Relaxed structures: BPO4

Biaxial strain was applied to BPO4 in the (001) plane. Positive strain is tensile. The atoms and the rest of the lattice relaxed, so that the only stress is the imposed one.

BPO4 (I-4), relaxed in AM05 (VASP):
{"group": "I-4", "cell": {"a": 4.42, "c": 6.686}, "sites": [["B", "2d", 0, 0.5, 0.75], ["O", "8g", 0.1308, 0.7413, 0.8731], ["P", "2a", 0, 0, 0]]}

BPO4 (I-4), relaxed in r2SCAN+D3(BJ) (VASP):
{"group": "I-4", "cell": {"a": 4.313, "c": 6.654}, "sites": [["B", "2d", 0, 0.5, 0.75], ["O", "8g", 0.1424, 0.7418, 0.8732], ["P", "2a", 0, 0, 0]]}

BPO4 (I-4), +0.75% biaxial strain in the (001) plane, relaxed in r2SCAN (VASP):
{"group": "I-4", "cell": {"a": 4.387, "c": 6.633}, "sites": [["B", "2d", 0, 0.5, 0.75], ["O", "8g", 0.1342, 0.7422, 0.8733], ["P", "2a", 0, 0, 0]]}

BPO4 (I-4), +0.75% biaxial strain in the (001) plane, relaxed in PBEsol (Quantum ESPRESSO):
{"group": "I-4", "cell": {"a": 4.41, "c": 6.647}, "sites": [["B", "2d", 0, 0.5, 0.75], ["O", "8g", 0.1354, 0.7409, 0.873], ["P", "2a", 0, 0, 0]]}

BPO4 (I-4), +0.75% biaxial strain in the (001) plane, relaxed in r2SCAN+D3(BJ) (VASP):
{"group": "I-4", "cell": {"a": 4.346, "c": 6.625}, "sites": [["B", "2d", 0, 0.5, 0.75], ["O", "8g", 0.1394, 0.7419, 0.8732], ["P", "2a", 0, 0, 0]]}

BPO4 (I-4), +1.5% biaxial strain in the (001) plane, relaxed in r2SCAN (VASP):
{"group": "I-4", "cell": {"a": 4.42, "c": 6.606}, "sites": [["B", "2d", 0, 0.5, 0.75], ["O", "8g", 0.1311, 0.7423, 0.8733], ["P", "2a", 0, 0, 0]]}

BPO4 (I-4), +1.5% biaxial strain in the (001) plane, relaxed in PBEsol (Quantum ESPRESSO):
{"group": "I-4", "cell": {"a": 4.442, "c": 6.62}, "sites": [["B", "2d", 0, 0.5, 0.75], ["O", "8g", 0.1322, 0.741, 0.873], ["P", "2a", 0, 0, 0]]}

BPO4 (I-4), +1.5% biaxial strain in the (001) plane, relaxed in r2SCAN+D3(BJ) (VASP):
{"group": "I-4", "cell": {"a": 4.378, "c": 6.596}, "sites": [["B", "2d", 0, 0.5, 0.75], ["O", "8g", 0.1364, 0.742, 0.8733], ["P", "2a", 0, 0, 0]]}

BPO4 (I-4), +2.25% biaxial strain in the (001) plane, relaxed in r2SCAN (VASP):
{"group": "I-4", "cell": {"a": 4.452, "c": 6.579}, "sites": [["B", "2d", 0, 0.5, 0.75], ["O", "8g", 0.128, 0.7425, 0.8733], ["P", "2a", 0, 0, 0]]}

BPO4 (I-4), +2.25% biaxial strain in the (001) plane, relaxed in PBEsol (Quantum ESPRESSO):
{"group": "I-4", "cell": {"a": 4.475, "c": 6.594}, "sites": [["B", "2d", 0, 0.5, 0.75], ["O", "8g", 0.129, 0.7412, 0.8731], ["P", "2a", 0, 0, 0]]}

BPO4 (I-4), +2.25% biaxial strain in the (001) plane, relaxed in AM05 (VASP):
{"group": "I-4", "cell": {"a": 4.52, "c": 6.611}, "sites": [["B", "2d", 0, 0.5, 0.75], ["O", "8g", 0.1206, 0.7418, 0.8731], ["P", "2a", 0, 0, 0]]}

BPO4 (I-4), +2.25% biaxial strain in the (001) plane, relaxed in r2SCAN+D3(BJ) (VASP):
{"group": "I-4", "cell": {"a": 4.41, "c": 6.568}, "sites": [["B", "2d", 0, 0.5, 0.75], ["O", "8g", 0.1333, 0.7422, 0.8733], ["P", "2a", 0, 0, 0]]}

BPO4 (I-4), +2.25% biaxial strain in the (001) plane, other dimensions held, relaxed in r2SCAN (VASP):
{"group": "I-4", "cell": {"a": 4.452, "c": 6.662}, "sites": [["B", "2d", 0, 0.5, 0.75], ["O", "8g", 0.1254, 0.7427, 0.8733], ["P", "2a", 0, 0, 0]]}

BPO4 (I-4), +2.25% biaxial strain in the (001) plane, other dimensions held, relaxed in PBEsol (Quantum ESPRESSO):
{"group": "I-4", "cell": {"a": 4.475, "c": 6.674}, "sites": [["B", "2d", 0, 0.5, 0.75], ["O", "8g", 0.1265, 0.7414, 0.873], ["P", "2a", 0, 0, 0]]}

BPO4 (I-4), +2.25% biaxial strain in the (001) plane, other dimensions held, relaxed in r2SCAN+D3(BJ) (VASP):
{"group": "I-4", "cell": {"a": 4.41, "c": 6.654}, "sites": [["B", "2d", 0, 0.5, 0.75], ["O", "8g", 0.1307, 0.7424, 0.8733], ["P", "2a", 0, 0, 0]]}
